Crystal record: Pb2NCl (R-3m)

The starting structure is that of PbS (Fm-3m), with S replaced by equal parts of N and Cl in one ordered arrangement.

How was it computed?
PBE: plane-wave DFT (GPAW), gave the structure
PET-OMAD-S: machine-learned potential, relaxed for itself

Computing times, on virtual CPUs of a shared server
Method | k-points | One run
PBE (GPAW) | 12×12×12 | 4.7 min on 8 CPUs
PET-OMAD-S | n/a | under 1 s on 1 CPU
One run is the wall time to compute the 4-atom cell from scratch, at fixed geometry with those k-points, plus any analysis of its bands, orbitals and charges, which differs between methods.

A machine-learned potential finds that this structure, once disturbed, distorts and gains at least 33 meV per atom. The density of states is a broadened average over interpolated bands, and can be 20% or more from the value at the Fermi level itself.

Where are the atoms?
Trigonal, R-3m (No. 166, hexagonal axes), with a = 3.798 Å, c = 22.168 Å
N 3b (0, 0, 1/2)
Cl 3a (0, 0, 0)
Pb 6c (0, 0, 0.2292)

What is known of its stability?
At 0 K, local-orbital LDA in the program SIESTA finds no imaginary vibration at the zone centre, though PET-OMAD-S finds it unstable, with imaginary vibration in a supercell of 16 atoms (down to 108i cm⁻¹).

What does the calculation predict?
Property | PBE | PET-OMAD-S
Formation energy (eV/atom) | −0.048 | −0.112
Volume per atom (Å³) | 23.07 | 22.05
Bulk modulus (GPa) | n/a | 58
Density of states at E_F (states/eV per atom) | 0.12 | n/a
Shear modulus (GPa) | n/a | 23
Debye temperature from elasticity (K) | n/a | 191
Highest phonon at Γ (cm⁻¹) | n/a | 351

It has no band gap in PBE, and the states at the Fermi level are mainly N p and Pb p. Local-orbital LDA in the program SIESTA disagrees on the formation energy, giving −0.452 eV/atom.